Relaxed structures: In3Bi2

In In3Bi2, a fraction x of the Bi atoms was replaced by Pt. Every composition used one cell of 10 atoms with 4 of these sites, and the atoms and the lattice relaxed.

In3Bi2 (C2/m), relaxed in r2SCAN (our DFT code):
{"group": "C2/m", "cell": {"a": 8.708, "b": 4.994, "c": 7.562, "beta": 90.17}, "sites": [["Bi", "4i", 0.1668, 0.5, 0.7824], ["In", "2a", 0, 0, 0], ["In", "4i", 0.1659, 0.5, 0.3668]]}

In3Bi2 (C2/m), relaxed in PBEsol (our DFT code):
{"group": "C2/m", "cell": {"a": 8.744, "b": 4.986, "c": 7.203, "beta": 90.21}, "sites": [["Bi", "4i", 0.1672, 0.5, 0.7958], ["In", "2a", 0, 0, 0], ["In", "4i", 0.1647, 0.5, 0.3619]]}

In3Bi2 (C2/m), relaxed in SG4 (VASP) (doubtful: it relaxed to a cell whose proportions differ from the given one's by over 8%):
{"group": "C2/m", "cell": {"a": 8.845, "b": 4.996, "c": 7.022, "beta": 90.47}, "sites": [["Bi", "4i", 0.1673, 0.5, 0.8014], ["In", "2a", 0, 0, 0], ["In", "4i", 0.1636, 0.5, 0.357]]}

In3Bi2 (C2/m), relaxed in HSE06 (our DFT code):
{"group": "C2/m", "cell": {"a": 8.799, "b": 5.031, "c": 7.387, "beta": 90.14}, "sites": [["Bi", "4i", 0.167, 0.5, 0.7842], ["In", "2a", 0, 0, 0], ["In", "4i", 0.1651, 0.5, 0.3607]]}

In3Bi2 (C2/m), relaxed in LDA (SIESTA):
{"group": "C2/m", "cell": {"a": 8.56, "b": 4.902, "c": 7.364, "beta": 90.12}, "sites": [["Bi", "4i", 0.1671, 0.5, 0.7941], ["In", "2a", 0, 0, 0], ["In", "4i", 0.1653, 0.5, 0.3691]]}

In6Bi3Pt (Cm), relaxed in PBEsol (our DFT code) (doubtful: the cells may differ in a second way, such as a distortion that only some of them made, so their differences needn't come from the stated change):
{"group": "Cm", "cell": {"a": 17.543, "b": 4.258, "c": 7.998, "beta": 110.45}, "sites": [["Bi", "2a", 0.1015, 0.5, 0.2732], ["Bi", "2a", 0.1093, 0, 0.8244], ["Bi", "2a", 0.4527, 0.5, 0.2558], ["In", "2a", 0.1912, 0, 0.5479], ["In", "2a", 0.2215, 0.5, 0.0614], ["In", "2a", 0.3118, 0.5, 0.4469], ["In", "2a", 0.328, 0, 0.9847], ["In", "2a", 0.4395, 0.5, 0.8591], ["In", "2a", 0.489, 0, 0.5747], ["Pt", "2a", 0.3554, 0, 0.6719]]}

In6Bi3Pt (Cm), relaxed in HSE06 (our DFT code) (doubtful: the cells may differ in a second way, such as a distortion that only some of them made, so their differences needn't come from the stated change):
{"group": "Cm", "cell": {"a": 17.501, "b": 4.339, "c": 8.07, "beta": 110.15}, "sites": [["Bi", "2a", 0.101, 0.5, 0.2854], ["Bi", "2a", 0.1118, 0, 0.8291], ["Bi", "2a", 0.4489, 0.5, 0.2468], ["In", "2a", 0.1917, 0, 0.5496], ["In", "2a", 0.2185, 0.5, 0.0631], ["In", "2a", 0.3122, 0.5, 0.4495], ["In", "2a", 0.3288, 0, 0.9808], ["In", "2a", 0.4392, 0.5, 0.8534], ["In", "2a", 0.491, 0, 0.5724], ["Pt", "2a", 0.3569, 0, 0.6698]]}

In3BiPt (Cm), relaxed in r2SCAN (our DFT code):
{"group": "Cm", "cell": {"a": 8.042, "b": 4.662, "c": 7.425, "beta": 106.83}, "sites": [["Bi", "2a", 0.4518, 0, 0.7914], ["In", "2a", 0.2246, 0.5, 0.5874], ["In", "2a", 0.3028, 0, 0.315], ["In", "2a", 0.4123, 0.5, 0.1006], ["Pt", "2a", 0.1085, 0.5, 0.2055]]}

In3BiPt (Cm), relaxed in PBEsol (our DFT code):
{"group": "Cm", "cell": {"a": 7.948, "b": 4.615, "c": 7.468, "beta": 107.83}, "sites": [["Bi", "2a", 0.4596, 0, 0.7965], ["In", "2a", 0.2276, 0.5, 0.585], ["In", "2a", 0.3041, 0, 0.3223], ["In", "2a", 0.4042, 0.5, 0.0921], ["Pt", "2a", 0.1044, 0.5, 0.2041]]}

In3BiPt (Cm), relaxed in SG4 (VASP):
{"group": "Cm", "cell": {"a": 7.927, "b": 4.602, "c": 7.497, "beta": 108.39}, "sites": [["Bi", "2a", 0.4622, 0, 0.7982], ["In", "2a", 0.2283, 0.5, 0.584], ["In", "2a", 0.3049, 0, 0.3237], ["In", "2a", 0.4016, 0.5, 0.0905], ["Pt", "2a", 0.103, 0.5, 0.2036]]}

In3BiPt (Cm), relaxed in HSE06 (our DFT code):
{"group": "Cm", "cell": {"a": 8.095, "b": 4.687, "c": 7.454, "beta": 109.53}, "sites": [["Bi", "2a", 0.4584, 0, 0.7912], ["In", "2a", 0.2276, 0.5, 0.5901], ["In", "2a", 0.3029, 0, 0.3104], ["In", "2a", 0.4063, 0.5, 0.1035], ["Pt", "2a", 0.1048, 0.5, 0.2048]]}

In3BiPt (Cm), relaxed in LDA (SIESTA):
{"group": "Cm", "cell": {"a": 7.897, "b": 4.586, "c": 7.433, "beta": 107.82}, "sites": [["Bi", "2a", 0.4584, 0, 0.7945], ["In", "2a", 0.2274, 0.5, 0.5852], ["In", "2a", 0.3049, 0, 0.3235], ["In", "2a", 0.4046, 0.5, 0.0921], ["Pt", "2a", 0.1048, 0.5, 0.2048]]}

In6BiPt3 (Cm), relaxed in PBEsol (our DFT code) (doubtful: the cells may differ in a second way, such as a distortion that only some of them made, so their differences needn't come from the stated change):
{"group": "Cm", "cell": {"a": 13.357, "b": 4.618, "c": 7.934, "beta": 106.47}, "sites": [["Bi", "2a", 0.1619, 0, 0.8377], ["In", "2a", 0.1461, 0, 0.4439], ["In", "2a", 0.2194, 0.5, 0.0846], ["In", "2a", 0.3058, 0.5, 0.4763], ["In", "2a", 0.3964, 0, 0.0646], ["In", "2a", 0.4352, 0.5, 0.8622], ["In", "2a", 0.4688, 0, 0.4972], ["Pt", "2a", 0.0935, 0.5, 0.2917], ["Pt", "2a", 0.3385, 0, 0.6912], ["Pt", "2a", 0.4344, 0.5, 0.2506]]}

In6BiPt3 (Cm), relaxed in HSE06 (our DFT code) (doubtful: the cells may differ in a second way, such as a distortion that only some of them made, so their differences needn't come from the stated change):
{"group": "Cm", "cell": {"a": 13.454, "b": 4.625, "c": 8.019, "beta": 105.43}, "sites": [["Bi", "2a", 0.168, 0, 0.8519], ["In", "2a", 0.141, 0, 0.456], ["In", "2a", 0.2234, 0.5, 0.0913], ["In", "2a", 0.3006, 0.5, 0.476], ["In", "2a", 0.4071, 0, 0.0592], ["In", "2a", 0.4367, 0.5, 0.8466], ["In", "2a", 0.4571, 0, 0.479], ["Pt", "2a", 0.0955, 0.5, 0.299], ["Pt", "2a", 0.3365, 0, 0.6896], ["Pt", "2a", 0.434, 0.5, 0.2514]]}
